Hexagonal Sc2Hf3Fe from first principles

This crystal was derived from Sc2Mn3Fe (P63/mmc) by replacing Mn by Hf.

PBEsol: plane-wave DFT, gave the structure
HSE06: hybrid DFT, relaxed for itself
SevenNet-l3i5: machine-learned potential, relaxed for itself

Computing times, on virtual CPUs of a shared AMD EPYC server
Method | k-points | One run
PBEsol | 7×7×4 | 59 s on 1 CPU
r2SCAN | 7×7×4 | 52 s on 1 CPU
HSE06 | 7×7×4 | 51 s on 12 CPUs
SevenNet-l3i5 | n/a | under 1 s on 1 CPU
One run is the wall time to compute the 12-atom cell from scratch, at fixed geometry with those k-points, plus any analysis of its bands, orbitals and charges, which differs between methods.

The cell's proportions changed by 32% as it relaxed. The properties listed below are for a state with no moment on Fe. HSE06 tends to make a metal's bands too wide and its moments too large, so a GGA is often nearer to measurement. The density of states is a broadened average over interpolated bands, and can be 20% or more from the value at the Fermi level itself.

Property | Method and value
Formation energy (eV/atom) | PBEsol gives 0.054, HSE06 gives 0.322, SevenNet-l3i5 gives 0.018
Volume per atom (Å³) | PBEsol gives 20.16, HSE06 gives 21.18, SevenNet-l3i5 gives 21.28
Density of states within 0.4 eV of E_F (states/eV per atom) | PBEsol gives 1.45, HSE06 gives 1.03
Highest phonon at Γ (cm⁻¹) | PBEsol gives 261, SevenNet-l3i5 gives 240

It has no band gap in PBEsol, and the states at the Fermi level are mainly Hf d and Sc d. It has none in HSE06 either.

At 0 K, PBEsol finds almost no stiffness against one strain, though r2SCAN in a DFT program finds no imaginary vibration at the zone centre. In PBEsol it is unstable against its elements.

The crystal is hexagonal (P63/mmc). Its primitive cell in POSCAR format:
Sc2Hf3Fe
1.0
6.0009 0 0
-3.0005 5.1969 0
0 0 7.7572
Sc Hf Fe
4 6 2
Direct
0.3333 0.6667 0.0673
0.6667 0.3333 0.9327
0.6667 0.3333 0.5673
0.3333 0.6667 0.4327
0.8367 0.6734 0.25
0.1633 0.3266 0.75
0.1633 0.8367 0.75
0.8367 0.1633 0.25
0.3266 0.1633 0.25
0.6734 0.8367 0.75
0 0 0
0 0 0.5